Relaxed structures: ScRu2Ga2

In ScRu2Ga2, one Ga atom in 12 was replaced by Ge, Cd or Sn. All runs used one cell of 30 atoms, in which the atoms and the lattice relaxed.

ScRu2Ga2 (P4/mbm), relaxed in r2SCAN+D3(BJ)-ATM:
{"group": "P4/mbm", "cell": {"a": 7.055, "c": 3.015}, "sites": [["Ga", "4g", 0.1292, 0.3708, 0], ["Ru", "4h", 0.1676, 0.6676, 0.5], ["Sc", "2a", 0, 0, 0]]}

ScRu2Ga2 (P4/mbm), relaxed in HSE06:
{"group": "P4/mbm", "cell": {"a": 7.057, "c": 3.023}, "sites": [["Ga", "4g", 0.1295, 0.3705, 0], ["Ru", "4h", 0.1671, 0.6671, 0.5], ["Sc", "2a", 0, 0, 0]]}

Ge substituting for Ga in ScRu2Ga2 (P4/mbm), 1 in 12, relaxed in r2SCAN:
{"group": "Amm2", "cell": {"a": 9.036, "b": 9.973, "c": 10.081}, "sites": [["Ga", "2a", 0, 0, 0.1295], ["Ga", "4c", 0.3276, 0, 0.1296], ["Ga", "4c", 0.3454, 0, 0.8707], ["Ga", "4d", 0, 0.1299, 0.5045], ["Ga", "8f", 0.3304, 0.1294, 0.4995], ["Ge", "2a", 0, 0, 0.8692], ["Ru", "2b", 0.5, 0, 0.33], ["Ru", "2b", 0.5, 0, 0.6617], ["Ru", "4c", 0.1648, 0, 0.3336], ["Ru", "4c", 0.1663, 0, 0.6736], ["Ru", "4e", 0.5, 0.1694, 0.0085], ["Ru", "8f", 0.1656, 0.1638, 0.9913], ["Sc", "4d", 0, 0.2466, 0.2528], ["Sc", "8f", 0.3338, 0.2496, 0.25]]}

Ge substituting for Ga in ScRu2Ga2 (P4/mbm), 1 in 12, relaxed in PBEsol:
{"group": "Amm2", "cell": {"a": 8.965, "b": 9.949, "c": 10.036}, "sites": [["Ga", "2a", 0, 0, 0.1304], ["Ga", "4c", 0.3294, 0, 0.1302], ["Ga", "4c", 0.3434, 0, 0.87], ["Ga", "4d", 0, 0.1303, 0.5034], ["Ga", "8f", 0.3306, 0.1299, 0.4997], ["Ge", "2a", 0, 0, 0.8689], ["Ru", "2b", 0.5, 0, 0.3316], ["Ru", "2b", 0.5, 0, 0.6622], ["Ru", "4c", 0.1651, 0, 0.3337], ["Ru", "4c", 0.1662, 0, 0.6723], ["Ru", "4e", 0.5, 0.169, 0.0067], ["Ru", "8f", 0.1657, 0.1636, 0.9927], ["Sc", "4d", 0, 0.2471, 0.2519], ["Sc", "8f", 0.3338, 0.2496, 0.2502]]}

Ge substituting for Ga in ScRu2Ga2 (P4/mbm), 1 in 12, relaxed in r2SCAN+D3(BJ)-ATM:
{"group": "Amm2", "cell": {"a": 9.009, "b": 9.951, "c": 10.05}, "sites": [["Ga", "2a", 0, 0, 0.1297], ["Ga", "4c", 0.3284, 0, 0.1295], ["Ga", "4c", 0.3448, 0, 0.8706], ["Ga", "4d", 0, 0.1298, 0.504], ["Ga", "8f", 0.3304, 0.1293, 0.4997], ["Ge", "2a", 0, 0, 0.8694], ["Ru", "2b", 0.5, 0, 0.3304], ["Ru", "2b", 0.5, 0, 0.662], ["Ru", "4c", 0.165, 0, 0.3334], ["Ru", "4c", 0.1662, 0, 0.6734], ["Ru", "4e", 0.5, 0.1696, 0.0077], ["Ru", "8f", 0.1657, 0.164, 0.9919], ["Sc", "4d", 0, 0.2469, 0.2523], ["Sc", "8f", 0.3339, 0.2496, 0.2501]]}

Ge substituting for Ga in ScRu2Ga2 (P4/mbm), 1 in 12, relaxed in HSE06:
{"group": "Amm2", "cell": {"a": 9.042, "b": 9.9, "c": 10.101}, "sites": [["Ga", "2a", 0, 0, 0.1293], ["Ga", "4c", 0.3207, 0, 0.1305], ["Ga", "4c", 0.3498, 0, 0.8703], ["Ga", "4d", 0, 0.131, 0.5084], ["Ga", "8f", 0.3315, 0.1305, 0.4984], ["Ge", "2a", 0, 0, 0.8668], ["Ru", "2b", 0.5, 0, 0.327], ["Ru", "2b", 0.5, 0, 0.6587], ["Ru", "4c", 0.1635, 0, 0.3369], ["Ru", "4c", 0.1673, 0, 0.6743], ["Ru", "4e", 0.5, 0.1668, 0.016], ["Ru", "8f", 0.1649, 0.1624, 0.9858], ["Sc", "4d", 0, 0.2445, 0.2566], ["Sc", "8f", 0.3339, 0.2499, 0.249]]}

Cd substituting for Ga in ScRu2Ga2 (P4/mbm), 1 in 12, relaxed in r2SCAN:
{"group": "Amm2", "cell": {"a": 9.148, "b": 9.989, "c": 10.069}, "sites": [["Cd", "2a", 0, 0, 0.8701], ["Ga", "2a", 0, 0, 0.133], ["Ga", "4c", 0.3184, 0, 0.8715], ["Ga", "4c", 0.3409, 0, 0.1296], ["Ga", "4d", 0, 0.1292, 0.4917], ["Ga", "8f", 0.3401, 0.1297, 0.4971], ["Ru", "2b", 0.5, 0, 0.3325], ["Ru", "2b", 0.5, 0, 0.6757], ["Ru", "4c", 0.1702, 0, 0.3294], ["Ru", "4c", 0.1714, 0, 0.6517], ["Ru", "4e", 0.5, 0.1633, 0.9941], ["Ru", "8f", 0.1697, 0.1736, 0.0219], ["Sc", "4d", 0, 0.2481, 0.743], ["Sc", "8f", 0.3338, 0.2472, 0.7477]]}

Cd substituting for Ga in ScRu2Ga2 (P4/mbm), 1 in 12, relaxed in PBEsol:
{"group": "Amm2", "cell": {"a": 9.077, "b": 9.965, "c": 10.019}, "sites": [["Cd", "2a", 0, 0, 0.8701], ["Ga", "2a", 0, 0, 0.1335], ["Ga", "4c", 0.3183, 0, 0.8708], ["Ga", "4c", 0.3404, 0, 0.13], ["Ga", "4d", 0, 0.1296, 0.4918], ["Ga", "8f", 0.3401, 0.1303, 0.4977], ["Ru", "2b", 0.5, 0, 0.333], ["Ru", "2b", 0.5, 0, 0.6754], ["Ru", "4c", 0.1705, 0, 0.3304], ["Ru", "4c", 0.1711, 0, 0.6522], ["Ru", "4e", 0.5, 0.1627, 0.9929], ["Ru", "8f", 0.1696, 0.1733, 0.0206], ["Sc", "4d", 0, 0.2478, 0.7433], ["Sc", "8f", 0.3336, 0.2476, 0.7481]]}

Cd substituting for Ga in ScRu2Ga2 (P4/mbm), 1 in 12, relaxed in r2SCAN+D3(BJ)-ATM:
{"group": "Amm2", "cell": {"a": 9.124, "b": 9.96, "c": 10.041}, "sites": [["Cd", "2a", 0, 0, 0.8699], ["Ga", "2a", 0, 0, 0.1331], ["Ga", "4c", 0.3181, 0, 0.8714], ["Ga", "4c", 0.3408, 0, 0.1296], ["Ga", "4d", 0, 0.1292, 0.4917], ["Ga", "8f", 0.3402, 0.1298, 0.4972], ["Ru", "2b", 0.5, 0, 0.3324], ["Ru", "2b", 0.5, 0, 0.6758], ["Ru", "4c", 0.1703, 0, 0.3295], ["Ru", "4c", 0.1714, 0, 0.6516], ["Ru", "4e", 0.5, 0.1633, 0.9938], ["Ru", "8f", 0.1697, 0.1736, 0.0217], ["Sc", "4d", 0, 0.248, 0.7433], ["Sc", "8f", 0.3338, 0.2473, 0.7479]]}

Cd substituting for Ga in ScRu2Ga2 (P4/mbm), 1 in 12, relaxed in HSE06:
{"group": "Amm2", "cell": {"a": 9.164, "b": 9.895, "c": 10.11}, "sites": [["Cd", "2a", 0, 0, 0.8699], ["Ga", "2a", 0, 0, 0.135], ["Ga", "4c", 0.3162, 0, 0.8711], ["Ga", "4c", 0.3455, 0, 0.1308], ["Ga", "4d", 0, 0.1309, 0.4882], ["Ga", "8f", 0.3392, 0.1306, 0.4963], ["Ru", "2b", 0.5, 0, 0.3352], ["Ru", "2b", 0.5, 0, 0.6757], ["Ru", "4c", 0.1699, 0, 0.6479], ["Ru", "4c", 0.1711, 0, 0.3285], ["Ru", "4e", 0.5, 0.163, 0.9915], ["Ru", "8f", 0.1694, 0.1715, 0.0284], ["Sc", "4d", 0, 0.2464, 0.7405], ["Sc", "8f", 0.3349, 0.2469, 0.747]]}

Sn substituting for Ga in ScRu2Ga2 (P4/mbm), 1 in 12, relaxed in r2SCAN:
{"group": "Amm2", "cell": {"a": 9.078, "b": 10.083, "c": 10.083}, "sites": [["Ga", "2a", 0, 0, 0.1349], ["Ga", "4c", 0.3299, 0, 0.8721], ["Ga", "4c", 0.336, 0, 0.1302], ["Ga", "4d", 0, 0.1286, 0.4945], ["Ga", "8f", 0.3382, 0.1293, 0.4975], ["Ru", "2b", 0.5, 0, 0.3314], ["Ru", "2b", 0.5, 0, 0.6713], ["Ru", "4c", 0.1688, 0, 0.3319], ["Ru", "4c", 0.1697, 0, 0.6577], ["Ru", "4e", 0.5, 0.1659, 0.0003], ["Ru", "8f", 0.1679, 0.1721, 0.0125], ["Sc", "4d", 0, 0.2456, 0.2422], ["Sc", "8f", 0.3339, 0.2477, 0.7487], ["Sn", "2a", 0, 0, 0.8696]]}

Sn substituting for Ga in ScRu2Ga2 (P4/mbm), 1 in 12, relaxed in PBEsol:
{"group": "Amm2", "cell": {"a": 9.01, "b": 10.05, "c": 10.047}, "sites": [["Ga", "2a", 0, 0, 0.1354], ["Ga", "4c", 0.3306, 0, 0.8714], ["Ga", "4c", 0.3357, 0, 0.1309], ["Ga", "4d", 0, 0.1293, 0.495], ["Ga", "8f", 0.338, 0.1299, 0.4975], ["Ru", "2b", 0.5, 0, 0.3319], ["Ru", "2b", 0.5, 0, 0.6702], ["Ru", "4c", 0.1688, 0, 0.3329], ["Ru", "4c", 0.1699, 0, 0.6577], ["Ru", "4e", 0.5, 0.1655, 0.0003], ["Ru", "8f", 0.1681, 0.1713, 0.0117], ["Sc", "4d", 0, 0.2455, 0.2427], ["Sc", "8f", 0.3339, 0.2478, 0.7487], ["Sn", "2a", 0, 0, 0.869]]}

Sn substituting for Ga in ScRu2Ga2 (P4/mbm), 1 in 12, relaxed in r2SCAN+D3(BJ)-ATM:
{"group": "Amm2", "cell": {"a": 9.053, "b": 10.056, "c": 10.057}, "sites": [["Ga", "2a", 0, 0, 0.1348], ["Ga", "4c", 0.33, 0, 0.8721], ["Ga", "4c", 0.3356, 0, 0.1302], ["Ga", "4d", 0, 0.1286, 0.4947], ["Ga", "8f", 0.3383, 0.1293, 0.4974], ["Ru", "2b", 0.5, 0, 0.3311], ["Ru", "2b", 0.5, 0, 0.6712], ["Ru", "4c", 0.1688, 0, 0.332], ["Ru", "4c", 0.1698, 0, 0.6578], ["Ru", "4e", 0.5, 0.1659, 0.0006], ["Ru", "8f", 0.1679, 0.1722, 0.0122], ["Sc", "4d", 0, 0.2456, 0.2426], ["Sc", "8f", 0.334, 0.2477, 0.7488], ["Sn", "2a", 0, 0, 0.8695]]}

Sn substituting for Ga in ScRu2Ga2 (P4/mbm), 1 in 12, relaxed in HSE06:
{"group": "Amm2", "cell": {"a": 9.078, "b": 10.042, "c": 10.072}, "sites": [["Ga", "2a", 0, 0, 0.1357], ["Ga", "4c", 0.3282, 0, 0.8718], ["Ga", "4c", 0.3387, 0, 0.1305], ["Ga", "4d", 0, 0.1293, 0.4918], ["Ga", "8f", 0.3373, 0.1298, 0.4977], ["Ru", "2b", 0.5, 0, 0.3332], ["Ru", "2b", 0.5, 0, 0.6713], ["Ru", "4c", 0.1686, 0, 0.6567], ["Ru", "4c", 0.1694, 0, 0.3307], ["Ru", "4e", 0.5, 0.1657, 0.9988], ["Ru", "8f", 0.1672, 0.1711, 0.016], ["Sc", "4d", 0, 0.2474, 0.2396], ["Sc", "8f", 0.3341, 0.2476, 0.7489], ["Sn", "2a", 0, 0, 0.87]]}
